Relaxed structures: ZrO2

In ZrO2, every Zr atom was replaced by Ti, Sn or Hf. Each began in the structure of ZrO2, and the atoms and the lattice relaxed within its symmetry.

TiO2 (P42/nmc), unstable to distortion according to a learned potential, relaxed in r2SCAN+rVV10 (VASP):
{"group": "P4_2/nmc", "origin": 2, "cell": {"a": 3.37, "c": 5.134}, "sites": [["O", "4d", 0.25, 0.25, 0.0819], ["Ti", "2b", 0.25, 0.75, 0.75]]}

SnO2 (P42/nmc), unstable to distortion according to a learned potential, relaxed in r2SCAN+rVV10 (VASP):
{"group": "P4_2/nmc", "origin": 2, "cell": {"a": 3.55, "c": 5.392}, "sites": [["O", "4d", 0.25, 0.25, 0.0699], ["Sn", "2b", 0.25, 0.75, 0.75]]}

SnO2 (P42/nmc), unstable to distortion according to a learned potential, relaxed in PBE (SIESTA):
{"group": "P4_2/nmc", "origin": 2, "cell": {"a": 3.636, "c": 5.501}, "sites": [["O", "4d", 0.25, 0.25, 0.0636], ["Sn", "2b", 0.25, 0.75, 0.75]]}

TiO2 (P42/nmc), held on the lattice of ZrO2, relaxed in r2SCAN+rVV10 (VASP):
{"group": "P4_2/nmc", "origin": 2, "cell": {"a": 3.596, "c": 5.199}, "sites": [["O", "4d", 0.25, 0.25, 0.1008], ["Ti", "2b", 0.25, 0.75, 0.75]]}
